Mg3YScCo2 (C2/m)

This crystal was derived from Mg3Y2Co2 (Cmmm) by replacing 50% of the Y by Sc in an ordered pattern.

Method
The geometry is from r2SCAN (our DFT code, 500 eV cutoff) under symmetry constraints. Single-point runs followed with the hybrid HSEsol+SOC (our DFT code). Values from the hybrid HSE06 (our DFT code) and PBEsol (our DFT code) follow a separate relaxation.

Computing times, on virtual CPUs of a shared AMD EPYC server
Method | k-points | One run
r2SCAN (our DFT code) | 6×6×3 | 97 s on 1 CPU
r2SCAN (VASP) | 6×6×3 | not given
PBEsol (our DFT code) | 6×6×3 | 65 s on 1 CPU
r2SCAN+rVV10 (our DFT code) | 6×6×3 | 71 s on 1 CPU
HSEsol+SOC (our DFT code) | 6×6×3 | 8.1 min on 16 CPUs
HSE06 (our DFT code) | 6×6×3 | 83 s on 8 CPUs
PBEsol+DMFT (w2dynamics) | 8×8×4 | not given
One run is the wall time to compute the 14-atom cell from scratch, at fixed geometry with those k-points, plus any analysis of its bands, orbitals and charges, which differs between methods. DMFT's k-points and times are for primitive cells, which can have fewer atoms, and one run covers its bands and all the iterations of its loop.

The properties listed below are for a state with no moment on Co. HSE06 tends to make a metal's bands too wide and its moments too large, so a GGA is often nearer to measurement. HSEsol+SOC tends to make a metal's bands too wide and its moments too large, so a GGA is often nearer to measurement. HSEsol is HSE06's screened hybrid on PBEsol in place of PBE. The density of states is a broadened average over interpolated bands, and can be 20% or more from the value at the Fermi level itself.

Structure
The crystal is monoclinic, C2/m (No. 12), with a = 7.258 Å, b = 7.479 Å, c = 10.632 Å, β = 99.8°. Its sites are Mg 2a (0, 0, 0), 2b (0, 1/2, 0), 8j (0.292, 0.249, 0.1685); Co 8j (0.141, 0.255, 0.5622); Sc 4i (0.590, 0, 0.3626); Y 4i (0.087, 0, 0.3535).

Properties
Property | Method and value
Formation energy (eV/atom) | r2SCAN gives −0.056, HSE06 gives 0.040, PBEsol gives −0.140
Volume per atom (Å³) | r2SCAN gives 20.31, HSE06 gives 20.22, PBEsol gives 19.86
Density of states within 0.4 eV of E_F (states/eV per atom) | r2SCAN gives 0.74, HSE06 gives 0.38, PBEsol gives 0.82, HSEsol+SOC gives 0.42

It has no band gap in r2SCAN. It has none in HSEsol+SOC or HSE06 either. Dynamical mean-field theory (PBEsol+DMFT in w2dynamics; U = 7.3 eV and J = 0.88 eV on Co d) describes the paramagnet at 600 K. Such results depend on U and J. The paramagnet is a Fermi liquid. It has a mass enhancement of 1.3 and no large unscreened d moment.

Stability
Its r2SCAN energy of mixing from Mg3Y2Co2 and Mg3Sc2Co2 in the Cmmm structure is +14 meV/atom.